Relaxed structures: CN6O

Hydrostatic pressure was applied to CN6O. The atoms and the lattice relaxed at each pressure.

CN6O (Pnma), relaxed in r2SCAN+D3(BJ):
{"group": "Pnma", "cell": {"a": 5.4, "b": 5.596, "c": 13.922}, "sites": [["C", "4c", 0.2228, 0.25, 0.0062], ["N", "4c", 0.0012, 0.25, 0.376], ["N", "4c", 0.0164, 0.25, 0.8682], ["N", "4c", 0.0296, 0.75, 0.5358], ["N", "4c", 0.0564, 0.25, 0.2984], ["N", "4c", 0.1608, 0.75, 0.1738], ["N", "4c", 0.225, 0.25, 0.9053], ["O", "4c", 0.0417, 0.25, 0.0573]]}

CN6O (Pnma), relaxed in rVV10:
{"group": "Pnma", "cell": {"a": 5.407, "b": 5.588, "c": 13.875}, "sites": [["C", "4c", 0.2226, 0.25, 0.006], ["N", "4c", 0.0039, 0.25, 0.3745], ["N", "4c", 0.0158, 0.25, 0.8656], ["N", "4c", 0.028, 0.75, 0.5362], ["N", "4c", 0.0612, 0.25, 0.2958], ["N", "4c", 0.1617, 0.75, 0.178], ["N", "4c", 0.2255, 0.25, 0.9038], ["O", "4c", 0.0397, 0.25, 0.0577]]}

CN6O (Pnma), relaxed in r2SCAN+D3(BJ)-ATM:
{"group": "Pnma", "cell": {"a": 5.413, "b": 5.617, "c": 13.974}, "sites": [["C", "4c", 0.2228, 0.25, 0.0062], ["N", "4c", 0.0007, 0.25, 0.3765], ["N", "4c", 0.0168, 0.25, 0.8686], ["N", "4c", 0.0302, 0.75, 0.5356], ["N", "4c", 0.0559, 0.25, 0.2992], ["N", "4c", 0.1598, 0.75, 0.1733], ["N", "4c", 0.2249, 0.25, 0.9056], ["O", "4c", 0.0421, 0.25, 0.0571]]}

CN6O (Pnma), relaxed in HSE06+D3(BJ):
{"group": "Pnma", "cell": {"a": 5.478, "b": 5.831, "c": 14.03}, "sites": [["C", "4c", 0.2282, 0.25, 0.0045], ["N", "4c", 0.0023, 0.25, 0.3798], ["N", "4c", 0.0196, 0.25, 0.8694], ["N", "4c", 0.0281, 0.75, 0.5329], ["N", "4c", 0.053, 0.25, 0.303], ["N", "4c", 0.1553, 0.75, 0.1708], ["N", "4c", 0.2263, 0.25, 0.9049], ["O", "4c", 0.0522, 0.25, 0.056]]}

CN6O (Pnma), at 2 GPa, relaxed in r2SCAN+D3(BJ):
{"group": "Pnma", "cell": {"a": 5.232, "b": 5.329, "c": 13.394}, "sites": [["C", "4c", 0.2222, 0.25, 0.0059], ["N", "4c", 0.0046, 0.25, 0.8645], ["N", "4c", 0.0084, 0.25, 0.3721], ["N", "4c", 0.023, 0.75, 0.5364], ["N", "4c", 0.0647, 0.25, 0.2914], ["N", "4c", 0.1815, 0.75, 0.1768], ["N", "4c", 0.2217, 0.25, 0.9012], ["O", "4c", 0.0361, 0.25, 0.0594]]}

CN6O (Pnma), at 2 GPa, relaxed in rVV10:
{"group": "Pnma", "cell": {"a": 5.25, "b": 5.338, "c": 13.428}, "sites": [["C", "4c", 0.2218, 0.25, 0.0059], ["N", "4c", 0.0037, 0.25, 0.863], ["N", "4c", 0.0103, 0.25, 0.3711], ["N", "4c", 0.0221, 0.75, 0.5367], ["N", "4c", 0.0686, 0.25, 0.2899], ["N", "4c", 0.1827, 0.75, 0.1795], ["N", "4c", 0.2218, 0.25, 0.9005], ["O", "4c", 0.0345, 0.25, 0.0598]]}

CN6O (Pnma), at 2 GPa, relaxed in HSE06+D3(BJ):
{"group": "Pnma", "cell": {"a": 5.261, "b": 5.452, "c": 13.42}, "sites": [["C", "4c", 0.2274, 0.25, 0.0049], ["N", "4c", 0.0076, 0.25, 0.8651], ["N", "4c", 0.0107, 0.25, 0.3742], ["N", "4c", 0.0199, 0.75, 0.5346], ["N", "4c", 0.0621, 0.25, 0.2939], ["N", "4c", 0.1766, 0.75, 0.1753], ["N", "4c", 0.224, 0.25, 0.901], ["O", "4c", 0.0444, 0.25, 0.0589]]}

CN6O (Pnma), at 4 GPa, relaxed in r2SCAN+D3(BJ):
{"group": "Pnma", "cell": {"a": 5.139, "b": 5.177, "c": 13.135}, "sites": [["C", "4c", 0.2225, 0.25, 0.0056], ["N", "4c", 0.002, 0.75, 0.1371], ["N", "4c", 0.0122, 0.25, 0.3701], ["N", "4c", 0.0187, 0.75, 0.5367], ["N", "4c", 0.0683, 0.25, 0.2877], ["N", "4c", 0.1936, 0.75, 0.1775], ["N", "4c", 0.2204, 0.25, 0.899], ["O", "4c", 0.0336, 0.25, 0.0604]]}

CN6O (Pnma), at 4 GPa, relaxed in rVV10:
{"group": "Pnma", "cell": {"a": 5.162, "b": 5.192, "c": 13.182}, "sites": [["C", "4c", 0.2223, 0.25, 0.0056], ["N", "4c", 0.0028, 0.75, 0.1382], ["N", "4c", 0.0139, 0.25, 0.3693], ["N", "4c", 0.0179, 0.75, 0.5369], ["N", "4c", 0.0719, 0.25, 0.2864], ["N", "4c", 0.195, 0.75, 0.1796], ["N", "4c", 0.2205, 0.25, 0.8984], ["O", "4c", 0.0323, 0.25, 0.0607]]}

CN6O (Pnma), at 4 GPa, relaxed in HSE06+D3(BJ):
{"group": "Pnma", "cell": {"a": 5.155, "b": 5.271, "c": 13.129}, "sites": [["C", "4c", 0.2275, 0.25, 0.0048], ["N", "4c", 0.0004, 0.25, 0.8634], ["N", "4c", 0.0152, 0.75, 0.5351], ["N", "4c", 0.0155, 0.25, 0.3718], ["N", "4c", 0.0672, 0.25, 0.2898], ["N", "4c", 0.1895, 0.75, 0.1763], ["N", "4c", 0.2223, 0.25, 0.8989], ["O", "4c", 0.0414, 0.25, 0.0603]]}

CN6O (Pnma), at 8 GPa, relaxed in r2SCAN+D3(BJ):
{"group": "Pnma", "cell": {"a": 5.023, "b": 4.984, "c": 12.804}, "sites": [["C", "4c", 0.2231, 0.25, 0.0048], ["N", "4c", 0.0105, 0.75, 0.1391], ["N", "4c", 0.0133, 0.75, 0.5369], ["N", "4c", 0.0164, 0.25, 0.3677], ["N", "4c", 0.0712, 0.25, 0.2831], ["N", "4c", 0.2099, 0.75, 0.1777], ["N", "4c", 0.2187, 0.25, 0.8957], ["O", "4c", 0.0304, 0.25, 0.0611]]}

CN6O (Pnma), at 8 GPa, relaxed in rVV10:
{"group": "Pnma", "cell": {"a": 5.047, "b": 5.003, "c": 12.868}, "sites": [["C", "4c", 0.2232, 0.25, 0.0049], ["N", "4c", 0.0118, 0.75, 0.1398], ["N", "4c", 0.0123, 0.75, 0.537], ["N", "4c", 0.0183, 0.25, 0.3671], ["N", "4c", 0.075, 0.25, 0.2821], ["N", "4c", 0.2119, 0.75, 0.1793], ["N", "4c", 0.2185, 0.25, 0.8954], ["O", "4c", 0.0297, 0.25, 0.0615]]}

CN6O (Pnma), at 8 GPa, relaxed in r2SCAN+D3(BJ)-ATM:
{"group": "Pnma", "cell": {"a": 5.028, "b": 4.993, "c": 12.82}, "sites": [["C", "4c", 0.2231, 0.25, 0.0048], ["N", "4c", 0.0101, 0.75, 0.139], ["N", "4c", 0.0136, 0.75, 0.5368], ["N", "4c", 0.0161, 0.25, 0.3678], ["N", "4c", 0.0709, 0.25, 0.2833], ["N", "4c", 0.2092, 0.75, 0.1777], ["N", "4c", 0.2188, 0.25, 0.8959], ["O", "4c", 0.0305, 0.25, 0.061]]}

CN6O (Pnma), at 8 GPa, relaxed in HSE06+D3(BJ):
{"group": "Pnma", "cell": {"a": 5.024, "b": 5.036, "c": 12.822}, "sites": [["C", "4c", 0.2276, 0.25, 0.0045], ["N", "4c", 0.0074, 0.75, 0.1384], ["N", "4c", 0.0099, 0.75, 0.5361], ["N", "4c", 0.0189, 0.25, 0.3688], ["N", "4c", 0.0686, 0.25, 0.2845], ["N", "4c", 0.2045, 0.75, 0.1771], ["N", "4c", 0.2213, 0.25, 0.8964], ["O", "4c", 0.0368, 0.25, 0.0611]]}
